Relaxed structures: MgZn3O4

The amount of In in MgZn3O4 was varied, by putting it in place of one Zn atom (site 1 of 3) in cells of 32 and 16 atoms. In each cell the atoms and the lattice relaxed.

In substituting for Zn (site 1 of 3) in MgZn3O4 (P3m1), 8.33% In, relaxed in PBE (VASP):
{"group": "P3m1", "cell": {"a": 6.636, "c": 10.633}, "sites": [["In", "1c", "2/3", "1/3", 0.749], ["Mg", "1c", "2/3", "1/3", 0.2522], ["Mg", "3d", 0.1658, 0.3316, 0.2528], ["O", "1a", 0, 0, 0.308], ["O", "1a", 0, 0, 0.8098], ["O", "1c", "2/3", "1/3", 0.062], ["O", "1c", "2/3", "1/3", 0.5483], ["O", "3d", 0.0006, 0.5003, 0.3048], ["O", "3d", 0.0132, 0.5066, 0.8149], ["O", "3d", 0.1655, 0.331, 0.0647], ["O", "3d", 0.1669, 0.3337, 0.5576], ["Zn", "1a", 0, 0, 0.0009], ["Zn", "1a", 0, 0, 0.4973], ["Zn", "3d", 0.0039, 0.5019, 0.0077], ["Zn", "3d", 0.0065, 0.5032, 0.4932], ["Zn", "3d", 0.1652, 0.3305, 0.7476]]}

In substituting for Zn (site 1 of 3) in MgZn3O4 (P3m1), 16.7% In, spin-polarized, relaxed in PBE (VASP):
16
Lattice="1.6602 -2.8756 0 -3.3204 0 0 0 0 -21.624" pbc="T T T"
Zn 0 -1.917 -21.541
O 0 -1.917 -19.523
Zn 0 0 -18.92
O 0 0 -16.896
Zn 0 -1.917 -16.296
O 0 -1.917 -14.279
Mg 0 0 -13.741
O 0 0 -11.731
Zn 0 -1.917 -11.122
O 0 -1.917 -9.08
In 0 0 -8.007
O 0 0 -5.729
Zn 0 -1.917 -5.108
O 0 -1.917 -3.104
Mg 0 0 -2.544
O 0 0 -0.545
